Relaxed structures: Mg2SiO4

In Mg2SiO4, one Mg atom in 20 (6-fold site) was replaced by Ge or Se. All runs used one cell of 70 atoms, in which the atoms and the lattice relaxed.

Mg2SiO4 (Cmc21), relaxed in optPBE-vdW (VASP):
{"group": "Cmc2_1", "cell": {"a": 2.798, "b": 9.478, "c": 9.449}, "sites": [["Mg", "4a", 0, 0.1086, 0], ["Mg", "4a", 0, 0.361, 0.1687], ["O", "4a", 0, 0.0054, 0.2525], ["O", "4a", 0, 0.2483, 0.3608], ["O", "4a", 0, 0.2946, 0.6412], ["O", "4a", 0, 0.4551, 0.9778], ["Si", "4a", 0, 0.3731, 0.8142]]}

Ge substituting for Mg (6-fold site) in Mg2SiO4 (Cmc21), 1 in 20, relaxed in HSE06 (our DFT code):
70
Lattice="-6.9238 -4.7406 -0.008 -6.9238 4.7406 0.008 0 -0.0159 -9.4165" pbc="T T T"
Mg -6.918 -3.755 -9.286
Mg -11.084 0.986 -9.278
O -8.34 -2.78 -8.073
O -5.539 -2.817 -8.051
O -6.925 1.803 -8.103
O -4.153 1.803 -8.103
O -9.662 1.961 -8.065
Ge -5.539 3.16 -7.891
Mg -9.713 -1.316 -7.804
Mg -6.93 -1.333 -7.819
Mg -4.148 -1.333 -7.819
Mg -8.289 3.425 -7.796
O -7.027 -4.587 -6.979
O -8.293 0.03 -7.005
O -5.539 -0.023 -6.978
O -2.785 0.03 -7.005
O -10.975 0.154 -6.971
Si -5.539 -3.55 -6.448
Si -8.324 -3.518 -6.433
Si -6.94 1.104 -6.43
Si -4.138 1.104 -6.43
Si -9.677 1.223 -6.425
O -5.539 2.233 -6.078
O -9.744 -2.438 -6.043
O -6.935 -2.375 -5.998
O -4.143 -2.375 -5.998
O -8.258 2.303 -6.035
O -12.463 0.441 -4.914
O -6.911 0.394 -4.892
O -4.167 0.394 -4.892
O -9.643 0.458 -4.887
O -1.435 0.458 -4.887
Mg -5.539 -1.077 -4.761
Mg -8.292 -1.022 -4.662
Mg -2.786 -1.022 -4.662
Mg -11.044 -0.941 -4.608
Mg -6.958 3.799 -4.6
O -9.674 -1.967 -3.384
O -8.328 2.774 -3.376
O -5.539 2.782 -3.427
O -6.915 -1.931 -3.349
O -4.163 -1.931 -3.349
Mg -8.309 -3.407 -3.109
Mg -5.539 -3.399 -3.077
Mg -9.693 1.333 -3.101
Mg -6.929 1.317 -3.138
Mg -4.149 1.317 -3.138
O -11.024 -0.099 -2.493
O -6.977 4.642 -2.485
O -8.308 -0.067 -2.317
O -2.771 -0.067 -2.317
O -5.539 -0.009 -2.27
Si -9.698 -1.193 -1.776
Si -8.304 3.548 -1.768
Si -5.539 3.565 -1.846
Si -6.932 -1.211 -1.74
Si -4.146 -1.211 -1.74
O -8.333 -2.331 -1.316
O -5.539 -2.284 -1.311
O -9.669 2.409 -1.308
O -6.894 2.436 -1.339
O -4.184 2.436 -1.339
O -12.463 -0.212 -0.513
O -9.732 -0.426 -0.229
O -6.954 -0.441 -0.211
O -4.124 -0.441 -0.211
O -1.346 -0.426 -0.229
Mg -5.539 0.951 -0.242
Mg -8.343 1.016 -0.018
Mg -2.735 1.016 -0.018

Ge substituting for Mg (6-fold site) in Mg2SiO4 (Cmc21), 1 in 20, relaxed in PBEsol (our DFT code):
70
Lattice="-6.9515 -4.7448 -0.008 -6.9515 4.7448 0.008 0 -0.016 -9.432" pbc="T T T"
Mg -6.952 -3.713 -9.374
Mg -11.121 1.032 -9.366
O -8.37 -2.783 -8.088
O -5.561 -2.825 -8.074
O -6.959 1.817 -8.122
O -4.164 1.817 -8.122
O -9.704 1.962 -8.08
Ge -5.561 3.253 -7.943
Mg -9.754 -1.316 -7.823
Mg -6.958 -1.334 -7.824
Mg -4.164 -1.334 -7.824
Mg -8.319 3.429 -7.815
O -7.051 -4.608 -6.979
O -8.329 0.033 -7.016
O -5.561 -0.015 -6.999
O -2.793 0.033 -7.016
O -11.023 0.137 -6.971
Si -5.561 -3.554 -6.459
Si -8.362 -3.523 -6.443
Si -6.957 1.126 -6.441
Si -4.165 1.126 -6.441
Si -9.712 1.221 -6.435
O -5.561 2.251 -6.059
O -9.783 -2.419 -6.043
O -6.96 -2.371 -6.004
O -4.162 -2.371 -6.004
O -8.291 2.326 -6.035
O -12.513 0.435 -4.917
O -6.94 0.396 -4.898
O -4.182 0.396 -4.898
O -9.684 0.456 -4.889
O -1.438 0.456 -4.889
Mg -5.561 -1.075 -4.768
Mg -11.091 -0.972 -4.671
Mg -8.327 -1.029 -4.685
Mg -2.795 -1.029 -4.685
Mg -6.982 3.773 -4.663
O -9.715 -1.966 -3.389
O -6.943 -1.937 -3.359
O -4.18 -1.937 -3.359
O -8.359 2.778 -3.381
O -5.561 2.781 -3.433
Mg -8.341 -3.417 -3.115
Mg -5.561 -3.412 -3.103
Mg -9.733 1.328 -3.107
Mg -6.957 1.314 -3.14
Mg -4.165 1.314 -3.14
O -11.081 -0.09 -2.467
O -6.993 4.654 -2.459
O -8.339 -0.065 -2.315
O -2.783 -0.065 -2.315
O -5.561 -0.022 -2.273
Si -9.739 -1.199 -1.773
Si -8.334 3.546 -1.765
Si -5.561 3.558 -1.846
Si -6.958 -1.212 -1.744
Si -4.165 -1.212 -1.744
O -8.358 -2.351 -1.31
O -5.561 -2.321 -1.305
O -9.716 2.394 -1.302
O -6.926 2.419 -1.334
O -4.197 2.419 -1.334
O -12.513 -0.258 -0.46
O -6.976 -0.45 -0.203
O -4.146 -0.45 -0.203
O -9.771 -0.426 -0.223
O -1.351 -0.426 -0.223
Mg -5.561 0.961 -0.187
Mg -8.37 1.014 -0.015
Mg -2.752 1.014 -0.015

Ge substituting for Mg (6-fold site) in Mg2SiO4 (Cmc21), 1 in 20, relaxed in r2SCAN (our DFT code):
70
Lattice="-6.9342 -4.7383 -0.0078 -6.9342 4.7383 0.0078 0 -0.0154 -9.427" pbc="T T T"
Mg -6.929 -3.733 -9.321
Mg -11.099 1.005 -9.314
O -8.354 -2.773 -8.082
O -5.547 -2.813 -8.061
O -6.936 1.805 -8.113
O -4.159 1.805 -8.113
O -9.675 1.965 -8.074
Ge -5.547 3.169 -7.913
Mg -9.733 -1.309 -7.815
Mg -6.942 -1.329 -7.825
Mg -4.153 -1.329 -7.825
Mg -8.296 3.43 -7.807
O -7.037 -4.585 -6.981
O -8.306 0.031 -7.01
O -5.547 -0.023 -6.984
O -2.789 0.031 -7.01
O -10.992 0.154 -6.973
Si -5.547 -3.551 -6.456
Si -8.337 -3.513 -6.437
Si -6.949 1.109 -6.432
Si -4.146 1.109 -6.432
Si -9.692 1.225 -6.429
O -5.547 2.242 -6.076
O -9.762 -2.424 -6.045
O -6.948 -2.364 -6
O -4.147 -2.364 -6
O -8.267 2.314 -6.037
O -12.482 0.44 -4.918
O -6.921 0.396 -4.894
O -4.173 0.396 -4.894
O -9.657 0.459 -4.891
O -1.437 0.459 -4.891
Mg -5.547 -1.08 -4.767
Mg -8.305 -1.029 -4.677
Mg -2.79 -1.029 -4.677
Mg -11.06 -0.955 -4.635
Mg -6.969 3.783 -4.627
O -9.688 -1.969 -3.387
O -6.925 -1.934 -3.353
O -4.17 -1.934 -3.353
O -8.341 2.769 -3.379
O -5.547 2.775 -3.431
Mg -8.321 -3.411 -3.113
Mg -5.547 -3.404 -3.087
Mg -9.708 1.328 -3.105
Mg -6.94 1.311 -3.138
Mg -4.154 1.311 -3.138
O -11.043 -0.097 -2.492
O -6.986 4.641 -2.484
O -8.32 -0.065 -2.316
O -2.775 -0.065 -2.316
O -5.547 -0.012 -2.271
Si -9.713 -1.194 -1.777
Si -8.315 3.545 -1.769
Si -5.547 3.561 -1.848
Si -6.942 -1.214 -1.74
Si -4.153 -1.214 -1.74
O -8.342 -2.341 -1.313
O -5.547 -2.297 -1.308
O -9.687 2.398 -1.305
O -6.906 2.425 -1.337
O -4.188 2.425 -1.337
O -12.482 -0.218 -0.507
O -9.747 -0.425 -0.227
O -6.963 -0.444 -0.208
O -4.132 -0.444 -0.208
O -1.347 -0.425 -0.227
Mg -5.547 0.955 -0.235
Mg -8.355 1.021 -0.025
Mg -2.74 1.021 -0.025

Ge substituting for Mg (6-fold site) in Mg2SiO4 (Cmc21), 1 in 20, relaxed in optPBE-vdW (VASP):
70
Lattice="-7.019 -4.7828 -0.0057 -7.019 4.7828 0.0057 0 -0.0113 -9.5072" pbc="T T T"
Mg -7.021 -3.738 -9.442
Mg -11.228 1.044 -9.436
O -8.449 -2.798 -8.154
O -7.033 1.836 -8.191
O -4.198 1.836 -8.191
O -5.615 -2.841 -8.139
O -9.8 1.985 -8.148
Ge -5.615 3.287 -8.013
Mg -9.844 -1.326 -7.883
Mg -7.025 -1.341 -7.886
Mg -4.206 -1.341 -7.886
Mg -8.405 3.456 -7.877
O -8.409 0.031 -7.076
O -5.615 -0.018 -7.058
O -2.822 0.031 -7.076
O -7.124 -4.644 -7.04
O -11.126 0.139 -7.034
Si -8.44 -3.552 -6.492
Si -5.615 -3.575 -6.506
Si -7.026 1.137 -6.49
Si -4.204 1.137 -6.49
Si -9.809 1.231 -6.486
O -9.876 -2.434 -6.091
O -7.027 -2.383 -6.051
O -4.204 -2.383 -6.051
O -8.373 2.349 -6.085
O -5.615 2.27 -6.107
O -12.634 0.437 -4.96
O -7.009 0.4 -4.936
O -4.221 0.4 -4.936
O -9.78 0.459 -4.929
O -1.451 0.459 -4.929
Mg -5.615 -1.077 -4.801
Mg -11.199 -0.974 -4.694
Mg -8.408 -1.033 -4.717
Mg -2.822 -1.033 -4.717
Mg -7.051 3.809 -4.688
O -5.615 2.804 -3.462
O -9.809 -1.984 -3.416
O -7.011 -1.953 -3.387
O -4.22 -1.953 -3.387
O -8.44 2.799 -3.411
Mg -7.024 1.327 -3.165
Mg -4.207 1.327 -3.165
Mg -8.423 -3.442 -3.139
Mg -5.615 -3.435 -3.128
Mg -9.826 1.341 -3.134
O -11.187 -0.084 -2.494
O -7.063 4.699 -2.488
O -8.421 -0.059 -2.335
O -2.81 -0.059 -2.335
O -5.615 -0.011 -2.293
Si -5.615 3.59 -1.86
Si -9.834 -1.207 -1.784
Si -7.026 -1.221 -1.756
Si -4.205 -1.221 -1.756
Si -8.415 3.576 -1.779
O -8.439 -2.373 -1.321
O -5.615 -2.339 -1.319
O -9.81 2.41 -1.315
O -6.991 2.44 -1.348
O -4.239 2.44 -1.348
O -12.634 -0.247 -0.469
O -7.044 -0.453 -0.203
O -4.187 -0.453 -0.203
O -9.866 -0.428 -0.222
O -1.364 -0.428 -0.222
Mg -5.615 0.965 -0.187
Mg -8.452 1.017 -0.006
Mg -2.778 1.017 -0.006

Ge substituting for Mg (6-fold site) in Mg2SiO4 (Cmc21), 1 in 20, relaxed in r2SCAN+D3(BJ) (our DFT code):
70
Lattice="-6.9051 -4.7111 -0.0084 -6.9051 4.7111 0.0084 0 -0.0167 -9.392" pbc="T T T"
Mg -6.903 -3.688 -9.323
Mg -11.05 1.023 -9.315
O -8.318 -2.758 -8.052
O -6.908 1.799 -8.085
O -4.14 1.799 -8.085
O -5.524 -2.799 -8.034
O -9.635 1.953 -8.044
Ge -5.524 3.181 -7.905
Mg -9.693 -1.297 -7.788
Mg -6.913 -1.32 -7.792
Mg -4.136 -1.32 -7.792
Mg -8.26 3.414 -7.78
O -8.272 0.032 -6.981
O -5.524 -0.018 -6.959
O -2.776 0.032 -6.981
O -7.005 -4.566 -6.943
O -10.948 0.145 -6.934
Si -8.304 -3.493 -6.412
Si -5.524 -3.535 -6.433
Si -6.915 1.11 -6.407
Si -4.133 1.11 -6.407
Si -9.649 1.218 -6.404
O -9.721 -2.398 -6.016
O -6.92 -2.345 -5.975
O -4.128 -2.345 -5.975
O -5.524 2.241 -6.043
O -8.232 2.314 -6.008
O -12.429 0.436 -4.895
O -6.892 0.394 -4.873
O -4.156 0.394 -4.873
O -9.615 0.455 -4.867
O -1.433 0.455 -4.867
Mg -5.524 -1.079 -4.75
Mg -8.27 -1.033 -4.673
Mg -2.778 -1.033 -4.673
Mg -11.015 -0.967 -4.647
Mg -6.939 3.744 -4.639
O -9.647 -1.959 -3.374
O -8.306 2.752 -3.366
O -5.524 2.755 -3.419
O -6.896 -1.926 -3.342
O -4.152 -1.926 -3.342
Mg -8.285 -3.396 -3.102
Mg -5.524 -3.391 -3.085
Mg -9.668 1.315 -3.094
Mg -6.912 1.3 -3.125
Mg -4.136 1.3 -3.125
O -11 -0.095 -2.471
O -6.953 4.616 -2.462
O -8.284 -0.065 -2.301
O -2.764 -0.065 -2.301
O -5.524 -0.017 -2.26
Si -9.674 -1.19 -1.768
Si -8.279 3.521 -1.76
Si -5.524 3.537 -1.843
Si -6.913 -1.207 -1.734
Si -4.136 -1.207 -1.734
O -8.303 -2.339 -1.303
O -5.524 -2.301 -1.298
O -9.65 2.372 -1.294
O -6.879 2.399 -1.327
O -4.169 2.399 -1.327
O -12.429 -0.23 -0.491
O -9.707 -0.424 -0.223
O -6.932 -0.446 -0.202
O -4.116 -0.446 -0.202
O -1.341 -0.424 -0.223
Mg -5.524 0.954 -0.221
Mg -8.317 1.02 -0.029
Mg -2.731 1.02 -0.029

Se substituting for Mg (6-fold site) in Mg2SiO4 (Cmc21), 1 in 20, relaxed in HSE06 (our DFT code):
70
Lattice="-6.9059 -4.7097 0.0093 -6.9059 4.7097 -0.0093 0 0.019 -9.5338" pbc="T T T"
Mg -6.91 -3.67 -9.352
Mg -11.045 1.04 -9.361
Se -5.525 2.864 -8.584
O -8.33 -2.703 -8.14
O -5.525 -2.733 -8.143
O -6.979 1.862 -8.07
O -4.071 1.862 -8.07
O -9.625 2.007 -8.149
Mg -6.91 -1.244 -7.9
Mg -4.139 -1.244 -7.9
Mg -9.696 -1.241 -7.819
Mg -8.259 3.468 -7.829
O -6.981 -4.527 -7.088
O -8.276 0.091 -7.059
O -2.773 0.091 -7.059
O -10.974 0.182 -7.097
O -5.525 0.043 -7.014
Si -5.525 -3.547 -6.55
Si -8.284 -3.464 -6.489
Si -9.672 1.245 -6.498
Si -6.896 1.167 -6.403
Si -4.153 1.167 -6.403
O -6.919 -2.33 -6.067
O -4.131 -2.33 -6.067
O -9.692 -2.366 -6.031
O -5.525 2.229 -6.012
O -8.263 2.343 -6.04
O -12.431 0.446 -5.004
O -9.654 0.458 -4.962
O -1.396 0.458 -4.962
O -6.92 0.382 -4.912
O -4.13 0.382 -4.912
Mg -5.525 -1.078 -4.82
Mg -6.915 3.733 -4.758
Mg -11.041 -0.977 -4.749
Mg -8.299 -1.039 -4.74
Mg -2.751 -1.039 -4.74
O -5.525 2.775 -3.459
O -9.64 -1.934 -3.412
O -6.905 -1.917 -3.38
O -4.145 -1.917 -3.38
O -8.315 2.776 -3.421
Mg -5.525 -3.365 -3.151
Mg -9.676 1.316 -3.157
Mg -6.93 1.321 -3.192
Mg -4.119 1.321 -3.192
Mg -8.279 -3.394 -3.148
O -11.028 -0.072 -2.482
O -6.928 4.637 -2.492
O -8.304 -0.057 -2.318
O -2.745 -0.057 -2.318
O -5.525 -0.002 -2.333
Si -5.525 3.595 -1.922
Si -9.668 -1.182 -1.791
Si -6.929 -1.22 -1.761
Si -4.121 -1.22 -1.761
Si -8.287 3.528 -1.8
O -6.923 2.418 -1.408
O -4.127 2.418 -1.408
O -8.299 -2.322 -1.323
O -5.525 -2.263 -1.334
O -9.657 2.388 -1.332
Mg -5.525 0.926 -0.563
O -12.431 -0.213 -0.479
O -9.719 -0.436 -0.211
O -6.931 -0.413 -0.229
O -4.118 -0.413 -0.229
O -1.331 -0.436 -0.211
Mg -8.335 1.019 -0.019
Mg -2.715 1.019 -0.019

Se substituting for Mg (6-fold site) in Mg2SiO4 (Cmc21), 1 in 20, relaxed in PBEsol (our DFT code):
70
Lattice="-6.9393 -4.7193 0.0043 -6.9393 4.7193 -0.0043 0 0.0091 -9.5417" pbc="T T T"
Mg -6.95 -3.651 -9.411
Mg -11.092 1.069 -9.416
Se -5.551 2.919 -8.607
O -5.551 -2.756 -8.159
O -8.363 -2.721 -8.152
O -9.679 1.998 -8.156
O -7.038 1.847 -8.093
O -4.065 1.847 -8.093
Mg -6.943 -1.259 -7.898
Mg -4.159 -1.259 -7.898
Mg -9.746 -1.253 -7.839
Mg -8.296 3.466 -7.843
O -7.012 -4.56 -7.08
O -8.322 0.076 -7.06
O -2.781 0.076 -7.06
O -11.03 0.159 -7.084
O -5.551 0.035 -7.028
Si -5.551 -3.571 -6.562
Si -8.323 -3.478 -6.495
Si -9.72 1.241 -6.5
Si -6.93 1.17 -6.421
Si -4.173 1.17 -6.421
O -6.951 -2.332 -6.07
O -4.151 -2.332 -6.07
O -9.739 -2.364 -6.036
O -5.551 2.247 -6.031
O -8.303 2.355 -6.04
O -12.491 0.443 -4.997
O -9.698 0.458 -4.954
O -1.405 0.458 -4.954
O -6.949 0.384 -4.917
O -4.154 0.384 -4.917
Mg -5.551 -1.085 -4.839
Mg -11.093 -0.993 -4.795
Mg -8.338 -1.043 -4.758
Mg -2.765 -1.043 -4.758
Mg -6.949 3.726 -4.799
O -5.551 2.775 -3.472
O -9.688 -1.935 -3.417
O -6.936 -1.919 -3.386
O -4.167 -1.919 -3.386
O -8.355 2.785 -3.422
Mg -8.319 -3.403 -3.152
Mg -5.551 -3.379 -3.165
Mg -9.723 1.317 -3.156
Mg -6.964 1.318 -3.192
Mg -4.139 1.318 -3.192
O -11.089 -0.068 -2.463
O -6.953 4.652 -2.468
O -8.343 -0.052 -2.312
O -2.76 -0.052 -2.312
O -5.551 -0.006 -2.315
Si -5.551 3.583 -1.925
Si -9.716 -1.187 -1.789
Si -6.959 -1.222 -1.76
Si -4.144 -1.222 -1.76
Si -8.326 3.532 -1.794
O -6.954 2.41 -1.402
O -4.149 2.41 -1.402
O -8.334 -2.342 -1.318
O -5.551 -2.298 -1.326
O -9.708 2.377 -1.322
O -12.491 -0.234 -0.451
Mg -5.551 0.925 -0.504
O -9.769 -0.438 -0.206
O -6.966 -0.43 -0.215
O -4.137 -0.43 -0.215
O -1.333 -0.438 -0.206
Mg -8.37 1.018 -0.014
Mg -2.732 1.018 -0.014

Se substituting for Mg (6-fold site) in Mg2SiO4 (Cmc21), 1 in 20, relaxed in r2SCAN (our DFT code):
70
Lattice="-6.9202 -4.7075 0.0066 -6.9202 4.7075 -0.0066 0 0.0135 -9.5414" pbc="T T T"
Mg -6.927 -3.65 -9.391
Mg -11.065 1.058 -9.398
Se -5.536 2.882 -8.601
O -5.536 -2.74 -8.153
O -9.651 2.002 -8.155
O -8.342 -2.706 -8.148
O -7.013 1.853 -8.081
O -4.059 1.853 -8.081
Mg -6.924 -1.247 -7.902
Mg -4.148 -1.247 -7.902
Mg -9.717 -1.243 -7.833
Mg -8.275 3.465 -7.839
O -6.994 -4.536 -7.082
O -8.298 0.083 -7.06
O -2.775 0.083 -7.06
O -10.998 0.171 -7.088
O -5.536 0.04 -7.023
Si -5.536 -3.558 -6.559
Si -8.299 -3.465 -6.492
Si -9.694 1.243 -6.499
Si -6.912 1.168 -6.412
Si -4.161 1.168 -6.412
O -6.935 -2.323 -6.069
O -4.137 -2.323 -6.069
O -9.712 -2.359 -6.034
O -5.536 2.236 -6.021
O -8.28 2.349 -6.041
O -12.456 0.444 -5.003
O -9.673 0.458 -4.958
O -1.4 0.458 -4.958
O -6.932 0.383 -4.916
O -4.14 0.383 -4.916
Mg -5.536 -1.082 -4.834
Mg -11.063 -0.988 -4.779
Mg -8.315 -1.043 -4.753
Mg -2.757 -1.043 -4.753
Mg -6.93 3.719 -4.785
O -5.536 2.768 -3.464
O -9.66 -1.935 -3.415
O -6.918 -1.917 -3.383
O -4.154 -1.917 -3.383
O -8.333 2.773 -3.421
Mg -8.296 -3.396 -3.151
Mg -5.536 -3.368 -3.164
Mg -9.696 1.311 -3.158
Mg -6.945 1.314 -3.191
Mg -4.127 1.314 -3.191
O -11.056 -0.069 -2.475
O -6.936 4.638 -2.482
O -8.322 -0.056 -2.316
O -2.75 -0.056 -2.316
O -5.536 -0.004 -2.326
Si -5.536 3.588 -1.928
Si -9.689 -1.184 -1.791
Si -6.942 -1.223 -1.76
Si -4.13 -1.223 -1.76
Si -8.304 3.523 -1.797
O -6.939 2.406 -1.406
O -4.133 2.406 -1.406
O -8.31 -2.331 -1.32
O -5.536 -2.281 -1.33
O -9.682 2.376 -1.327
O -12.456 -0.225 -0.469
Mg -5.536 0.926 -0.542
O -9.741 -0.436 -0.21
O -6.945 -0.42 -0.224
O -4.127 -0.42 -0.224
O -1.332 -0.436 -0.21
Mg -8.349 1.021 -0.018
Mg -2.723 1.021 -0.018

Se substituting for Mg (6-fold site) in Mg2SiO4 (Cmc21), 1 in 20, relaxed in optPBE-vdW (VASP):
70
Lattice="-7.0092 -4.7567 0.0065 -7.0092 4.7567 -0.0065 0 0.0135 -9.6213" pbc="T T T"
Mg -7.02 -3.685 -9.474
Mg -11.203 1.072 -9.48
Se -5.607 2.938 -8.683
O -5.607 -2.773 -8.227
O -8.443 -2.734 -8.221
O -7.123 1.87 -8.159
O -4.092 1.87 -8.159
O -9.781 2.023 -8.228
Mg -7.012 -1.264 -7.965
Mg -4.203 -1.264 -7.965
Mg -9.838 -1.262 -7.9
Mg -8.386 3.495 -7.906
O -7.086 -4.592 -7.143
O -5.607 0.034 -7.091
O -8.408 0.075 -7.123
O -2.807 0.075 -7.123
O -11.138 0.164 -7.149
Si -5.607 -3.604 -6.616
Si -9.821 1.255 -6.55
Si -8.403 -3.502 -6.544
Si -7.001 1.184 -6.472
Si -4.213 1.184 -6.472
O -9.836 -2.376 -6.084
O -7.024 -2.343 -6.119
O -4.19 -2.343 -6.119
O -5.607 2.264 -6.082
O -8.388 2.381 -6.09
O -12.616 0.441 -5.043
O -7.021 0.388 -4.959
O -4.194 0.388 -4.959
O -9.797 0.46 -4.994
O -1.417 0.46 -4.994
Mg -5.607 -1.086 -4.881
Mg -11.203 -0.997 -4.82
Mg -8.421 -1.046 -4.79
Mg -2.793 -1.046 -4.79
Mg -7.021 3.76 -4.826
O -8.439 2.802 -3.452
O -5.607 2.794 -3.503
O -9.785 -1.954 -3.446
O -7.007 -1.935 -3.415
O -4.208 -1.935 -3.415
Mg -8.402 -3.429 -3.176
Mg -5.607 -3.397 -3.198
Mg -9.821 1.328 -3.183
Mg -7.034 1.329 -3.218
Mg -4.18 1.329 -3.218
O -11.206 -0.061 -2.496
O -7.018 4.695 -2.502
O -8.432 -0.05 -2.336
O -5.607 0.007 -2.341
O -2.783 -0.05 -2.336
Si -5.607 3.627 -1.953
Si -9.813 -1.2 -1.8
Si -7.031 -1.235 -1.772
Si -4.184 -1.235 -1.772
Si -8.411 3.557 -1.807
O -7.029 2.428 -1.417
O -4.185 2.428 -1.417
O -8.415 -2.364 -1.329
O -5.607 -2.313 -1.341
O -9.809 2.393 -1.336
O -12.616 -0.233 -0.46
Mg -5.607 0.932 -0.523
O -9.867 -0.438 -0.206
O -7.034 -0.427 -0.218
O -4.18 -0.427 -0.218
O -1.348 -0.438 -0.206
Mg -8.456 1.022 -0.004
Mg -2.759 1.022 -0.004

Se substituting for Mg (6-fold site) in Mg2SiO4 (Cmc21), 1 in 20, relaxed in r2SCAN+D3(BJ) (our DFT code):
70
Lattice="-6.8935 -4.6836 0.0055 -6.8935 4.6836 -0.0055 0 0.0113 -9.5016" pbc="T T T"
Mg -6.903 -3.613 -9.379
Mg -11.02 1.071 -9.384
Se -5.515 2.886 -8.565
O -8.308 -2.695 -8.117
O -5.515 -2.729 -8.122
O -6.987 1.842 -8.051
O -4.043 1.842 -8.051
O -9.615 1.989 -8.122
Mg -6.897 -1.242 -7.866
Mg -4.132 -1.242 -7.866
Mg -9.68 -1.236 -7.806
Mg -8.243 3.448 -7.812
O -10.957 0.161 -7.051
O -6.966 -4.522 -7.046
O -5.515 0.04 -6.995
O -8.266 0.078 -7.027
O -2.763 0.078 -7.027
Si -5.515 -3.544 -6.535
Si -8.267 -3.449 -6.466
Si -9.656 1.234 -6.472
Si -6.885 1.163 -6.387
Si -4.145 1.163 -6.387
O -9.675 -2.341 -6.008
O -6.909 -2.308 -6.042
O -4.121 -2.308 -6.042
O -5.515 2.235 -5.994
O -8.248 2.343 -6.014
O -12.408 0.442 -4.977
O -6.904 0.381 -4.894
O -4.126 0.381 -4.894
O -9.634 0.455 -4.934
O -1.396 0.455 -4.934
Mg -5.515 -1.083 -4.817
Mg -11.02 -0.991 -4.775
Mg -6.903 3.692 -4.781
Mg -8.283 -1.044 -4.743
Mg -2.747 -1.044 -4.743
O -5.515 2.751 -3.451
O -9.622 -1.926 -3.401
O -6.891 -1.909 -3.37
O -4.139 -1.909 -3.37
O -8.301 2.758 -3.407
Mg -5.515 -3.356 -3.153
Mg -6.918 1.304 -3.176
Mg -4.111 1.304 -3.176
Mg -8.264 -3.382 -3.139
Mg -9.659 1.302 -3.145
O -11.012 -0.068 -2.459
O -6.911 4.615 -2.465
O -8.287 -0.054 -2.301
O -2.742 -0.054 -2.301
O -5.515 -0.006 -2.309
Si -5.515 3.564 -1.918
Si -9.652 -1.18 -1.782
Si -6.914 -1.215 -1.753
Si -4.116 -1.215 -1.753
Si -8.271 3.504 -1.788
O -6.913 2.386 -1.395
O -4.117 2.386 -1.395
O -8.276 -2.329 -1.31
O -5.515 -2.28 -1.32
O -9.647 2.355 -1.316
O -12.408 -0.219 -0.465
Mg -5.515 0.924 -0.52
O -9.705 -0.435 -0.206
O -6.918 -0.423 -0.215
O -4.111 -0.423 -0.215
O -1.325 -0.435 -0.206
Mg -8.316 1.021 -0.023
Mg -2.714 1.021 -0.023
